Relaxed structures from a DFT study of Sb on Ga's site in Ga2O3 (R-3c)

They can include metastable forms and reference structures, such as a clean host or a free molecule. Learned potentials proposed many of the starting structures, and made any amorphous part.

A periodic cell (Ga31O48Sb, charge +2), relaxed in DD-RSH-CAM:
80
Lattice="-4.9855 -8.6352 0 -9.971 0 0 -4.9855 -2.8784 -8.9624" pbc="T T T"
Ga -14.954 -8.636 -8.676
Ga -10 -8.599 -8.708
Ga -7.493 -4.365 -8.709
Ga -12.413 -4.31 -8.709
O -13.963 -10.086 -7.852
O -16.703 -8.768 -7.851
O -14.195 -7.052 -7.851
O -9.222 -7.068 -7.851
O -11.478 -5.749 -7.852
O -9.205 -4.453 -7.852
O -9.036 -10.078 -7.828
O -11.718 -8.781 -7.842
O -6.473 -5.761 -7.844
O -14.174 -4.403 -7.828
O -6.695 -2.789 -7.828
O -11.715 -2.728 -7.842
Ga -12.443 -7.184 -7.024
Ga -7.497 -7.188 -7.024
Ga -9.967 -2.902 -7.024
Sb -4.984 -2.88 -6.928
Ga -17.353 -10.021 -6.424
Ga -12.556 -10.022 -6.424
Ga -14.954 -5.868 -6.424
Ga -9.969 -5.758 -6.431
O -15.676 -10.206 -5.598
O -10.752 -10.226 -5.616
O -13.237 -8.48 -5.597
O -8.239 -8.52 -5.611
O -15.951 -7.228 -5.597
O -10.952 -7.2 -5.609
O -13.223 -5.88 -5.611
O -8.228 -5.89 -5.611
O -10.727 -4.189 -5.611
O -5.711 -4.207 -5.62
O -8.446 -2.879 -5.611
O -13.445 -2.848 -5.616
Ga -9.955 -8.603 -4.76
Ga -12.44 -4.348 -4.76
Ga -7.511 -4.324 -4.762
Ga -14.954 -8.637 -4.739
Ga -12.461 -7.202 -4.187
Ga -7.471 -7.194 -4.187
Ga -9.973 -2.877 -4.187
Ga -4.982 -2.877 -4
O -11.47 -8.646 -3.381
O -6.493 -8.634 -3.356
O -14.196 -7.326 -3.354
O -9.203 -7.326 -3.362
O -11.712 -5.632 -3.361
O -6.717 -5.612 -3.381
O -8.99 -4.31 -3.363
O -3.999 -4.33 -3.361
O -11.718 -3.011 -3.381
O -6.731 -3.004 -3.359
O -9.216 -1.308 -3.355
O -4.218 -1.299 -3.359
Ga -9.969 -5.758 -2.549
Ga -4.993 -5.776 -2.541
Ga -7.487 -1.422 -2.541
Ga -2.469 -1.44 -2.54
Ga -14.954 -8.637 -1.944
Ga -9.954 -8.633 -1.941
Ga -12.465 -4.334 -1.942
Ga -7.487 -4.309 -1.942
O -13.214 -8.758 -1.111
O -8.216 -8.773 -1.11
O -10.707 -7.07 -1.129
O -5.751 -7.073 -1.111
O -13.454 -5.77 -1.108
O -8.467 -5.743 -1.128
O -10.734 -4.468 -1.129
O -5.743 -4.445 -1.135
O -3.251 -2.759 -1.135
O -8.238 -2.737 -1.109
O -10.942 -1.449 -1.11
O -5.957 -1.441 -1.135
Ga -12.428 -7.192 -0.336
Ga -7.499 -7.172 -0.336
Ga -9.98 -2.913 -0.336
Ga -4.983 -2.881 -0.29

A periodic cell (Ga31O48Sb), relaxed in DD-RSH-CAM:
80
Lattice="-4.9855 -8.6352 0 -9.971 0 0 -4.9855 -2.8784 -8.9624" pbc="T T T"
Ga -14.957 -8.635 -8.677
Ga -9.983 -8.564 -8.708
Ga -7.533 -4.362 -8.708
Ga -12.398 -4.342 -8.708
O -8.831 -9.797 -7.865
O -9.2 -7.025 -7.862
O -11.456 -5.79 -7.864
O -14.041 -4.726 -7.865
O -9.255 -4.451 -7.862
O -7.042 -2.745 -7.864
O -14.049 -10.049 -7.831
O -11.702 -8.777 -7.843
O -16.634 -8.71 -7.83
O -14.185 -7.142 -7.831
O -6.486 -5.745 -7.844
O -11.724 -2.742 -7.843
Sb -4.985 -2.877 -7.191
Ga -12.452 -7.206 -7.029
Ga -7.474 -7.179 -7.029
Ga -9.986 -2.883 -7.029
Ga -12.549 -10.059 -6.428
Ga -17.393 -10.01 -6.427
Ga -14.929 -5.838 -6.428
Ga -9.971 -5.757 -6.446
O -15.705 -10.199 -5.583
O -10.777 -10.192 -5.588
O -13.229 -8.506 -5.582
O -8.225 -8.483 -5.583
O -15.935 -7.205 -5.582
O -10.945 -7.202 -5.613
O -13.202 -5.91 -5.583
O -8.232 -5.88 -5.614
O -10.736 -4.193 -5.615
O -5.73 -4.241 -5.586
O -8.486 -2.883 -5.582
O -13.405 -2.841 -5.582
Ga -14.956 -8.636 -4.753
Ga -9.972 -8.627 -4.782
Ga -12.454 -4.322 -4.782
Ga -7.485 -4.324 -4.782
Ga -12.462 -7.193 -4.19
Ga -7.482 -7.196 -4.191
Ga -9.968 -2.881 -4.19
Ga -4.984 -2.878 -4.19
O -11.497 -8.635 -3.353
O -6.494 -8.631 -3.353
O -14.197 -7.328 -3.351
O -9.225 -7.317 -3.376
O -11.697 -5.62 -3.377
O -6.716 -5.638 -3.353
O -8.99 -4.33 -3.378
O -3.995 -4.308 -3.388
O -11.697 -2.995 -3.351
O -6.716 -3.017 -3.388
O -9.22 -1.307 -3.352
O -4.242 -1.306 -3.387
Ga -4.964 -5.753 -2.553
Ga -7.486 -1.459 -2.553
Ga -2.505 -1.423 -2.552
Ga -9.97 -5.756 -2.543
Ga -9.992 -8.628 -1.974
Ga -12.445 -4.304 -1.974
Ga -7.475 -4.342 -1.974
Ga -14.957 -8.636 -1.935
O -8.266 -8.775 -1.182
O -13.435 -5.726 -1.182
O -8.213 -2.776 -1.184
O -13.233 -8.762 -1.082
O -10.74 -7.062 -1.136
O -5.74 -7.083 -1.083
O -8.459 -5.771 -1.136
O -10.714 -4.443 -1.137
O -5.733 -4.448 -1.141
O -3.255 -2.745 -1.14
O -10.942 -1.431 -1.084
O -5.968 -1.448 -1.139
Ga -12.46 -7.152 -0.306
Ga -7.519 -7.215 -0.307
Ga -9.934 -2.905 -0.307
Ga -4.985 -2.879 -0.305

A periodic cell (Ga31O48Sb, charge +1, net moment 1 μB), relaxed in DD-RSH-CAM:
80
Lattice="-4.9855 -8.6352 0 -9.971 0 0 -4.9855 -2.8784 -8.9624" pbc="T T T"
Ga -14.953 -8.637 -8.669
Ga -9.987 -8.58 -8.702
Ga -7.513 -4.364 -8.703
Ga -12.402 -4.33 -8.702
O -9.209 -7.045 -7.851
O -11.464 -5.772 -7.853
O -9.23 -4.454 -7.853
O -14.002 -10.069 -7.835
O -8.917 -9.927 -7.839
O -11.707 -8.78 -7.836
O -16.668 -8.742 -7.836
O -14.189 -7.095 -7.835
O -6.479 -5.754 -7.837
O -14.102 -4.584 -7.838
O -6.886 -2.759 -7.837
O -11.718 -2.736 -7.837
Sb -4.981 -2.882 -7.058
Ga -12.446 -7.196 -7.02
Ga -7.484 -7.185 -7.02
Ga -9.975 -2.895 -7.02
Ga -17.371 -10.015 -6.418
Ga -12.552 -10.042 -6.417
Ga -14.939 -5.853 -6.417
Ga -9.969 -5.759 -6.431
O -15.689 -10.206 -5.584
O -10.756 -10.218 -5.6
O -13.231 -8.493 -5.583
O -8.23 -8.501 -5.589
O -15.943 -7.216 -5.584
O -10.948 -7.203 -5.607
O -13.21 -5.898 -5.589
O -8.227 -5.888 -5.608
O -10.731 -4.19 -5.608
O -5.716 -4.216 -5.6
O -8.467 -2.883 -5.588
O -13.433 -2.846 -5.598
Ga -9.964 -8.618 -4.768
Ga -12.448 -4.333 -4.768
Ga -7.495 -4.326 -4.768
Ga -14.955 -8.637 -4.742
Ga -12.459 -7.196 -4.181
Ga -7.476 -7.197 -4.182
Ga -9.967 -2.881 -4.181
Ga -4.982 -2.88 -4.089
O -11.482 -8.642 -3.363
O -9.214 -7.324 -3.363
O -11.703 -5.624 -3.362
O -6.716 -5.625 -3.362
O -8.987 -4.323 -3.364
O -3.994 -4.321 -3.369
O -11.706 -3.005 -3.362
O -6.723 -3.014 -3.369
O -4.23 -1.301 -3.368
O -6.49 -8.633 -3.347
O -14.195 -7.331 -3.347
O -9.219 -1.306 -3.346
Ga -9.968 -5.759 -2.538
Ga -4.977 -5.766 -2.542
Ga -7.485 -1.442 -2.542
Ga -2.486 -1.433 -2.542
Ga -9.973 -8.629 -1.951
Ga -12.452 -4.319 -1.951
Ga -7.48 -4.327 -1.952
Ga -14.955 -8.637 -1.931
O -13.221 -8.765 -1.091
O -8.242 -8.777 -1.142
O -10.725 -7.065 -1.125
O -5.743 -7.077 -1.09
O -8.461 -5.76 -1.125
O -13.443 -5.746 -1.141
O -10.72 -4.455 -1.126
O -5.735 -4.449 -1.133
O -8.222 -2.758 -1.142
O -3.251 -2.752 -1.132
O -10.943 -1.44 -1.09
O -5.962 -1.444 -1.131
Ga -12.448 -7.173 -0.312
Ga -7.505 -7.199 -0.313
Ga -9.953 -2.905 -0.312
Ga -4.984 -2.881 -0.296
